Relaxed structures: Cd2Hg3S3Se2

In Cd2Hg3S3Se2, every Hg atom was replaced by Be, Mg or Pb. Each began in the structure of Cd2Hg3S3Se2, and the atoms and the lattice relaxed within its symmetry.

Cd2Hg3S3Se2 (Imm2), relaxed in HSEsol:
{"group": "Imm2", "cell": {"a": 4.202, "b": 4.202, "c": 29.615}, "sites": [["Cd", "2b", 0, 0.5, 0.7961], ["Cd", "2b", 0, 0.5, 0.9979], ["Hg", "2b", 0, 0.5, 0.2002], ["Hg", "2b", 0, 0.5, 0.4019], ["Hg", "2b", 0, 0.5, 0.6037], ["S", "2a", 0, 0, 0.152], ["S", "2a", 0, 0, 0.7486], ["S", "2a", 0, 0, 0.9504], ["Se", "2a", 0, 0, 0.3487], ["Se", "2a", 0, 0, 0.5505]]}

Cd2Be3S3Se2 (Imm2), relaxed in r2SCAN+rVV10:
{"group": "Imm2", "cell": {"a": 3.683, "b": 3.741, "c": 27.931}, "sites": [["Be", "2b", 0, 0.5, 0.1927], ["Be", "2b", 0, 0.5, 0.4017], ["Be", "2b", 0, 0.5, 0.6111], ["Cd", "2b", 0, 0.5, 0.0016], ["Cd", "2b", 0, 0.5, 0.7921], ["S", "2a", 0, 0, 0.1522], ["S", "2a", 0, 0, 0.7324], ["S", "2a", 0, 0, 0.9417], ["Se", "2a", 0, 0, 0.3575], ["Se", "2a", 0, 0, 0.567]]}

Cd2Be3S3Se2 (Imm2), relaxed in HSEsol:
{"group": "Imm2", "cell": {"a": 3.669, "b": 3.726, "c": 27.667}, "sites": [["Be", "2b", 0, 0.5, 0.1927], ["Be", "2b", 0, 0.5, 0.4017], ["Be", "2b", 0, 0.5, 0.6111], ["Cd", "2b", 0, 0.5, 0.0016], ["Cd", "2b", 0, 0.5, 0.792], ["S", "2a", 0, 0, 0.1522], ["S", "2a", 0, 0, 0.7325], ["S", "2a", 0, 0, 0.9418], ["Se", "2a", 0, 0, 0.3575], ["Se", "2a", 0, 0, 0.5669]]}

Cd2Be3S3Se2 (Imm2), relaxed in HSE06:
{"group": "Imm2", "cell": {"a": 3.694, "b": 3.754, "c": 27.937}, "sites": [["Be", "2a", 0, 0, 0.1925], ["Be", "2a", 0, 0, 0.4017], ["Be", "2a", 0, 0, 0.6112], ["Cd", "2a", 0, 0, 0.0017], ["Cd", "2a", 0, 0, 0.792], ["S", "2b", 0, 0.5, 0.1521], ["S", "2b", 0, 0.5, 0.7322], ["S", "2b", 0, 0.5, 0.9417], ["Se", "2b", 0, 0.5, 0.3576], ["Se", "2b", 0, 0.5, 0.5673]]}

Cd2Mg3S3Se2 (Imm2), relaxed in r2SCAN+rVV10:
{"group": "Imm2", "cell": {"a": 4.131, "b": 4.145, "c": 28.962}, "sites": [["Cd", "2b", 0, 0.5, 0.7949], ["Cd", "2b", 0, 0.5, 0.9989], ["Mg", "2b", 0, 0.5, 0.1985], ["Mg", "2b", 0, 0.5, 0.402], ["Mg", "2b", 0, 0.5, 0.6061], ["S", "2a", 0, 0, 0.1524], ["S", "2a", 0, 0, 0.7439], ["S", "2a", 0, 0, 0.9478], ["Se", "2a", 0, 0, 0.3507], ["Se", "2a", 0, 0, 0.5548]]}

Cd2Mg3S3Se2 (Imm2), relaxed in HSEsol:
{"group": "Imm2", "cell": {"a": 4.122, "b": 4.129, "c": 28.806}, "sites": [["Cd", "2a", 0, 0, 0.795], ["Cd", "2a", 0, 0, 0.9989], ["Mg", "2a", 0, 0, 0.1987], ["Mg", "2a", 0, 0, 0.4021], ["Mg", "2a", 0, 0, 0.6059], ["S", "2b", 0, 0.5, 0.1524], ["S", "2b", 0, 0.5, 0.7444], ["S", "2b", 0, 0.5, 0.9481], ["Se", "2b", 0, 0.5, 0.3504], ["Se", "2b", 0, 0.5, 0.5542]]}

Cd2Mg3S3Se2 (Imm2), relaxed in HSE06:
{"group": "Imm2", "cell": {"a": 4.149, "b": 4.162, "c": 29.114}, "sites": [["Cd", "2a", 0, 0, 0.7948], ["Cd", "2a", 0, 0, 0.999], ["Mg", "2a", 0, 0, 0.1984], ["Mg", "2a", 0, 0, 0.402], ["Mg", "2a", 0, 0, 0.6062], ["S", "2b", 0, 0.5, 0.1524], ["S", "2b", 0, 0.5, 0.7439], ["S", "2b", 0, 0.5, 0.9479], ["Se", "2b", 0, 0.5, 0.3506], ["Se", "2b", 0, 0.5, 0.5548]]}

Cd2Pb3S3Se2 (Imm2), unstable to distortion according to a learned potential, relaxed in r2SCAN+rVV10:
{"group": "Imm2", "cell": {"a": 4.301, "b": 4.571, "c": 32.746}, "sites": [["Cd", "2a", 0, 0, 0.0039], ["Cd", "2a", 0, 0, 0.2], ["Pb", "2a", 0, 0, 0.4009], ["Pb", "2a", 0, 0, 0.5971], ["Pb", "2a", 0, 0, 0.7933], ["S", "2b", 0, 0.5, 0.349], ["S", "2b", 0, 0.5, 0.5455], ["S", "2b", 0, 0.5, 0.7417], ["Se", "2b", 0, 0.5, 0.1573], ["Se", "2b", 0, 0.5, 0.9612]]}

Cd2Pb3S3Se2 (Imm2), unstable to distortion according to a learned potential, relaxed in HSEsol:
{"group": "Imm2", "cell": {"a": 4.298, "b": 4.548, "c": 32.499}, "sites": [["Cd", "2b", 0, 0.5, 0.004], ["Cd", "2b", 0, 0.5, 0.2002], ["Pb", "2b", 0, 0.5, 0.4011], ["Pb", "2b", 0, 0.5, 0.5972], ["Pb", "2b", 0, 0.5, 0.7934], ["S", "2a", 0, 0, 0.3489], ["S", "2a", 0, 0, 0.5454], ["S", "2a", 0, 0, 0.7416], ["Se", "2a", 0, 0, 0.1572], ["Se", "2a", 0, 0, 0.961]]}

Cd2Pb3S3Se2 (Imm2), unstable to distortion according to a learned potential, relaxed in HSE06:
{"group": "Imm2", "cell": {"a": 4.368, "b": 4.605, "c": 32.734}, "sites": [["Cd", "2b", 0, 0.5, 0.0041], ["Cd", "2b", 0, 0.5, 0.2004], ["Pb", "2b", 0, 0.5, 0.401], ["Pb", "2b", 0, 0.5, 0.5973], ["Pb", "2b", 0, 0.5, 0.7937], ["S", "2a", 0, 0, 0.3488], ["S", "2a", 0, 0, 0.5454], ["S", "2a", 0, 0, 0.7418], ["Se", "2a", 0, 0, 0.157], ["Se", "2a", 0, 0, 0.9607]]}

Cd2Pb3S3Se2 (Imm2), held on the lattice of Cd2Hg3S3Se2, relaxed in PBEsol:
{"group": "Imm2", "cell": {"a": 4.219, "b": 4.223, "c": 29.675}, "sites": [["Cd", "2a", 0, 0, 0.0057], ["Cd", "2a", 0, 0, 0.2017], ["Pb", "2a", 0, 0, 0.4017], ["Pb", "2a", 0, 0, 0.5977], ["Pb", "2a", 0, 0, 0.7937], ["S", "2b", 0, 0.5, 0.3478], ["S", "2b", 0, 0.5, 0.5438], ["S", "2b", 0, 0.5, 0.7398], ["Se", "2b", 0, 0.5, 0.1571], ["Se", "2b", 0, 0.5, 0.9611]]}

Cd2Pb3S3Se2 (Imm2), held on the lattice of Cd2Hg3S3Se2, relaxed in r2SCAN+rVV10:
{"group": "Imm2", "cell": {"a": 4.235, "b": 4.238, "c": 29.726}, "sites": [["Cd", "2a", 0, 0, 0.0057], ["Cd", "2a", 0, 0, 0.2016], ["Pb", "2a", 0, 0, 0.4018], ["Pb", "2a", 0, 0, 0.5977], ["Pb", "2a", 0, 0, 0.7937], ["S", "2b", 0, 0.5, 0.3477], ["S", "2b", 0, 0.5, 0.5439], ["S", "2b", 0, 0.5, 0.7398], ["Se", "2b", 0, 0.5, 0.157], ["Se", "2b", 0, 0.5, 0.9611]]}

Cd2Pb3S3Se2 (Imm2), held on the lattice of Cd2Hg3S3Se2, relaxed in HSEsol:
{"group": "Imm2", "cell": {"a": 4.202, "b": 4.202, "c": 29.613}, "sites": [["Cd", "2a", 0, 0, 0.7984], ["Cd", "2a", 0, 0, 0.9944], ["Pb", "2a", 0, 0, 0.2062], ["Pb", "2a", 0, 0, 0.4023], ["Pb", "2a", 0, 0, 0.5982], ["S", "2b", 0, 0.5, 0.1522], ["S", "2b", 0, 0.5, 0.7601], ["S", "2b", 0, 0.5, 0.9561], ["Se", "2b", 0, 0.5, 0.343], ["Se", "2b", 0, 0.5, 0.539]]}

Cd2Pb3S3Se2 (Imm2), held on the lattice of Cd2Hg3S3Se2, relaxed in HSE06:
{"group": "Imm2", "cell": {"a": 4.252, "b": 4.253, "c": 30.009}, "sites": [["Cd", "2a", 0, 0, 0.7984], ["Cd", "2a", 0, 0, 0.9946], ["Pb", "2a", 0, 0, 0.2061], ["Pb", "2a", 0, 0, 0.4022], ["Pb", "2a", 0, 0, 0.5983], ["S", "2b", 0, 0.5, 0.1522], ["S", "2b", 0, 0.5, 0.7599], ["S", "2b", 0, 0.5, 0.9559], ["Se", "2b", 0, 0.5, 0.3432], ["Se", "2b", 0, 0.5, 0.5393]]}
